Relaxed structures: WSe2

A uniaxial stress strained WSe2 along [11-20]. Positive strain is tensile. The atoms and the rest of the lattice relaxed, so that the only stress is the imposed one.

WSe2 (P63/mmc), +1% uniaxial strain along [11-20], relaxed in PBE+D3(BJ) (VASP):
{"group": "Cmcm", "cell": {"a": 3.313, "b": 5.672, "c": 12.769}, "sites": [["Se", "8f", 0, 0.3323, 0.1183], ["W", "4c", 0, 0.3335, 0.75]]}

WSe2 (P63/mmc), +1% uniaxial strain along [11-20], relaxed in LDA (SIESTA):
{"group": "Cmcm", "cell": {"a": 3.302, "b": 5.651, "c": 12.639}, "sites": [["Se", "8f", 0, 0.3319, 0.1168], ["W", "4c", 0, 0.3339, 0.75]]}

WSe2 (P63/mmc), +2% uniaxial strain along [11-20], relaxed in PBE+D3(BJ) (VASP):
{"group": "Cmcm", "cell": {"a": 3.346, "b": 5.662, "c": 12.749}, "sites": [["Se", "8f", 0, 0.3311, 0.1185], ["W", "4c", 0, 0.3338, 0.75]]}

WSe2 (P63/mmc), +2% uniaxial strain along [11-20], relaxed in LDA (SIESTA):
{"group": "Cmcm", "cell": {"a": 3.334, "b": 5.639, "c": 12.617}, "sites": [["Se", "8f", 0, 0.3305, 0.117], ["W", "4c", 0, 0.3343, 0.75]]}

WSe2 (P63/mmc), +3% uniaxial strain along [11-20], relaxed in PBE+D3(BJ) (VASP):
{"group": "Cmcm", "cell": {"a": 3.379, "b": 5.65, "c": 12.729}, "sites": [["Se", "8f", 0, 0.3295, 0.1187], ["W", "4c", 0, 0.3346, 0.75]]}

WSe2 (P63/mmc), +3% uniaxial strain along [11-20], relaxed in LDA (SIESTA):
{"group": "Cmcm", "cell": {"a": 3.367, "b": 5.627, "c": 12.59}, "sites": [["Se", "8f", 0, 0.3297, 0.1171], ["W", "4c", 0, 0.3342, 0.75]]}

WSe2 (P63/mmc), +3% uniaxial strain along [11-20], other dimensions held, relaxed in PBE+D3(BJ) (VASP):
{"group": "Cmcm", "cell": {"a": 3.379, "b": 5.682, "c": 12.789}, "sites": [["Se", "8f", 0, 0.3302, 0.1195], ["W", "4c", 0, 0.3344, 0.75]]}

WSe2 (P63/mmc), +3% uniaxial strain along [11-20], other dimensions held, relaxed in LDA (SIESTA):
{"group": "Cmcm", "cell": {"a": 3.367, "b": 5.662, "c": 12.667}, "sites": [["Se", "8f", 0, 0.3302, 0.1181], ["W", "4c", 0, 0.3343, 0.75]]}
